Relaxed structures: NbAg7

In NbAg7, every Ag atom was replaced by Ti, Mo, In or W. Each began in the structure of NbAg7, and the atoms and the lattice relaxed within its symmetry.

NbW7 (Im-3m), relaxed in PBE (GPAW):
{"group": "Im-3m", "cell": {"a": 6.388}, "sites": [["Nb", "2a", 0, 0, 0], ["W", "6b", 0, 0, 0.5], ["W", "8c", 0.25, 0.25, 0.25]]}

NbW7 (Im-3m), held on the lattice of NbAg7, relaxed in PBE (GPAW):
{"group": "Im-3m", "cell": {"a": 6.602}, "sites": [["Nb", "2a", 0, 0, 0], ["W", "6b", 0, 0, 0.5], ["W", "8c", 0.25, 0.25, 0.25]]}
